Relaxed structures: NbPdGe

One point defect at a time was put into NbPdGe: Nb-on-Ge antisite (next to 3 Nb and 6 Pd); Pd-on-Ge antisite (next to 3 Nb and 6 Pd); Nb vacancy. The perfect cell has 27 atoms. Its lattice was held, and the atoms relaxed.

A neutral Nb-on-Ge antisite (next to 3 Nb and 6 Pd) in NbPdGe (P-62m), 27-atom cell, relaxed in r2SCAN:
{"group": "R3m", "cell": {"a": 11.359, "c": 11.511}, "sites": [["Ge", "3a", 0, 0, 0.6745], ["Ge", "3a", 0, 0, 0.9944], ["Ge", "18c", 0.0002, 0.3338, 0.8328], ["Nb", "3a", 0, 0, 0.3333], ["Nb", "9b", 0.048, 0.524, 0.6658], ["Nb", "9b", 0.061, 0.5305, 0.9993], ["Nb", "9b", 0.0645, 0.5322, 0.3341], ["Pd", "9b", 0.1687, 0.0844, 0.1567], ["Pd", "9b", 0.1693, 0.0847, 0.507], ["Pd", "9b", 0.1735, 0.0868, 0.8373]]}

A neutral Nb-on-Ge antisite (next to 3 Nb and 6 Pd) in NbPdGe (P-62m), 27-atom cell, relaxed in PBEsol:
{"group": "R3m", "cell": {"a": 11.294, "c": 11.428}, "sites": [["Ge", "3a", 0, 0, 0.6739], ["Ge", "3a", 0, 0, 0.9943], ["Ge", "18c", 0.0003, 0.334, 0.8328], ["Nb", "3a", 0, 0, 0.3339], ["Nb", "9b", 0.0493, 0.5246, 0.6654], ["Nb", "9b", 0.0612, 0.5306, 0.9997], ["Nb", "9b", 0.0628, 0.5314, 0.334], ["Pd", "9b", 0.1684, 0.0842, 0.1578], ["Pd", "9b", 0.1695, 0.0848, 0.5071], ["Pd", "9b", 0.173, 0.0865, 0.8362]]}

A neutral Pd-on-Ge antisite (next to 3 Nb and 6 Pd) in NbPdGe (P-62m), 27-atom cell, relaxed in r2SCAN:
{"group": "R3m", "cell": {"a": 11.359, "c": 11.511}, "sites": [["Ge", "3a", 0, 0, 0.6678], ["Ge", "3a", 0, 0, 0.9957], ["Ge", "18c", 0.0002, 0.3344, 0.4998], ["Nb", "9b", 0.0546, 0.5273, 0.6655], ["Nb", "9b", 0.0571, 0.5285, 0.3338], ["Nb", "9b", 0.0692, 0.5346, 0.0003], ["Pd", "3a", 0, 0, 0.3364], ["Pd", "9b", 0.1716, 0.0858, 0.1612], ["Pd", "9b", 0.1723, 0.0861, 0.8312], ["Pd", "9b", 0.1764, 0.0882, 0.5086]]}

A neutral Pd-on-Ge antisite (next to 3 Nb and 6 Pd) in NbPdGe (P-62m), 27-atom cell, relaxed in PBEsol:
{"group": "R3m", "cell": {"a": 11.294, "c": 11.428}, "sites": [["Ge", "3a", 0, 0, 0.6674], ["Ge", "3a", 0, 0, 0.9959], ["Ge", "18c", 0.0001, 0.3343, 0.4998], ["Nb", "9b", 0.0552, 0.5276, 0.6654], ["Nb", "9b", 0.0566, 0.5283, 0.3336], ["Nb", "9b", 0.0685, 0.5342, 0.0008], ["Pd", "3a", 0, 0, 0.3363], ["Pd", "9b", 0.1713, 0.0856, 0.1617], ["Pd", "9b", 0.1717, 0.0858, 0.8311], ["Pd", "9b", 0.1759, 0.088, 0.5079]]}

A neutral Nb vacancy in NbPdGe (P-62m), 27-atom cell, relaxed in r2SCAN:
26
Lattice="3.2792 -5.6797 -3.8371 -6.5583 0 -3.8371 3.2792 5.6797 -3.8371" pbc="T T T"
Pd -0.836 -1.45 -9.626
Pd 1.674 -0.001 -9.626
Pd -0.859 1.488 -9.539
Nb 1.357 -2.351 -7.702
Nb -2.73 0.026 -7.712
Ge 0.007 -0.011 -7.694
Nb 1.342 2.378 -7.712
Nb -1.882 -3.307 -7.642
Nb 3.805 -0.024 -7.642
Nb -1.933 3.348 -7.637
Ge -3.319 -1.876 -5.839
Pd -0.833 -1.445 -5.764
Pd 1.668 -0.001 -5.764
Ge 3.284 1.936 -5.839
Ge 0.035 -3.774 -5.692
Ge 3.251 -1.917 -5.692
Pd -4.886 0.012 -5.702
Pd -0.821 1.421 -5.736
Ge -3.272 1.887 -5.746
Ge 0.001 3.777 -5.746
Pd 2.433 4.238 -5.702
Ge 3.232 -5.598 -3.827
Ge 0.065 -0.112 -3.822
Nb -2.674 -0.033 -3.838
Nb 1.366 2.299 -3.838
Pd -0.832 1.442 -2

A neutral Nb vacancy in NbPdGe (P-62m), 27-atom cell, relaxed in PBEsol:
26
Lattice="3.2602 -5.6468 -3.8092 -6.5203 0 -3.8092 3.2602 5.6468 -3.8092" pbc="T T T"
Pd -0.839 -1.441 -9.552
Pd 1.667 0.006 -9.552
Pd -0.85 1.472 -9.491
Nb -2.711 0.038 -7.665
Nb 1.323 2.367 -7.665
Nb -1.856 -3.291 -7.58
Nb 1.35 -2.338 -7.648
Ge 0.001 -0.003 -7.641
Nb 3.778 -0.038 -7.58
Nb -1.912 3.312 -7.578
Ge -3.314 -1.862 -5.808
Ge 3.27 1.939 -5.808
Pd -0.838 -1.427 -5.726
Pd -4.86 0.022 -5.659
Pd 1.655 0.012 -5.726
Pd -0.811 1.405 -5.676
Ge -3.25 1.878 -5.708
Ge -0.001 3.754 -5.708
Pd 2.411 4.219 -5.659
Ge 0.049 -3.74 -5.634
Ge 3.214 -1.913 -5.634
Ge 3.222 -5.581 -3.798
Ge 0.084 -0.145 -3.791
Nb -2.659 -0.021 -3.808
Nb 1.348 2.293 -3.808
Pd -0.819 1.419 -1.985
